Computed properties of Sc6ZnAlC2 (P4/mmm)

Sc6ZnAlC2 was modelled from Sc6InAlC2 (P4/mmm; itself made from Sc3InC by substitution) by replacing In by Zn.

Method
Structure relaxed by PBEsol in the program VASP. Relaxed separately: the machine-learned potential PET-MAD-S 1.6.

Computing times, on virtual CPUs of a shared server
Method | k-points | One run
PBEsol (VASP) | 8×8×4 | 2.5 min on 2 CPUs
PET-MAD-S 1.6 | n/a | under 1 s on 1 CPU
One run is the wall time to compute the 10-atom cell from scratch, at fixed geometry with those k-points, plus any analysis of its bands, orbitals and charges, which differs between methods.

The density of states is a broadened average over interpolated bands, and can be 20% or more from the value at the Fermi level itself. The formation energy's elemental references include diamond-cubic C.

Structure
{"space_group": "P4/mmm (No. 123)", "abc_angstrom": [4.458, 4.458, 8.97], "angles": [90, 90, 90], "sites": [["C", "2h", 0.5, 0.5, 0.2502], ["Al", "1b", 0, 0, 0.5], ["Sc", "4i", 0, 0.5, 0.251], ["Sc", "1c", 0.5, 0.5, 0], ["Sc", "1d", 0.5, 0.5, 0.5], ["Zn", "1a", 0, 0, 0]]}

Stability
At 0 K, PET-MAD-S 1.6 finds no imaginary vibration in a supercell of 40 atoms.

Properties
Method | Formation energy (eV/atom) | Volume per atom (Å³) | Bulk modulus (GPa) | Density of states at E_F (states/eV per atom)
PBEsol | −0.527 | 17.83 | n/a | 0.80
PET-MAD-S 1.6 | −0.647 | 18.00 | 99 | n/a

It has no band gap in PBEsol, and the states at the Fermi level are mainly Sc d.